Orthorhombic SnCSi2O8 from first principles

SnCSi2O8 was modelled from SnGeSi2O8 (Cmmm; itself made from SiO2 by substitution) by replacing Ge by C.

Method
Structure relaxed by PBE in a DFT program. Also run on that structure: the hybrid HSEsol. Relaxed separately: the machine-learned potential MACE-MPA-0 and r2SCAN.

Computing times, on virtual CPUs of a shared Intel Xeon (Granite Rapids) server
Method | k-points | One run
PBE | 6×6×5 | 49 s on 1 CPU
r2SCAN | 6×6×5 | 32 s on 1 CPU
HSEsol | 4×4×3 | 3.5 min on 1 CPU
MACE-MPA-0 | n/a | under 1 s on 1 CPU
One run is the wall time to compute the 12-atom cell from scratch, at fixed geometry with those k-points, plus any analysis of its bands, orbitals and charges, which differs between methods.

A machine-learned potential finds that this structure, once disturbed, distorts and gains at least 537 meV per atom. The formation energy's elemental references include diamond-cubic C.

Structure
Orthorhombic, Cmmm (No. 65), with a = 6.172 Å, b = 6.698 Å, c = 5.407 Å
O 4i (0, 0.325, 0), 8o (0.181, 0, 0.201), 4j (0, 0.333, 1/2)
Si 4l (0, 1/2, 0.232)
C 2a (0, 0, 0)
Sn 2d (0, 0, 1/2)

Si has 6 O at 1.71 to 1.98 Å; Sn has 6 O at 1.96 to 2.23 Å; C has 4 O at 1.56 Å.

Properties
Property | PBE | HSEsol | MACE-MPA-0 | r2SCAN
Band gap (eV) | 1.95 | 3.61 | n/a | 2.60
Formation energy (eV/atom) | −1.329 | n/a | −1.466 | −1.512
Volume per atom (Å³) | 9.31 | n/a | 9.38 | 8.80
Harmonic-mean electron mass (m_e) | 0.327 | n/a | n/a | 0.383
Harmonic-mean hole mass (m_e) | n/a | n/a | n/a | 1.81
Highest TO phonon at Γ (cm⁻¹) | 926 | n/a | 932 | 973

In PBE the gap is direct; the valence edge is mainly O p.

Stability
At 0 K, PBE finds it unstable, with imaginary vibration at the zone centre (down to 531i cm⁻¹).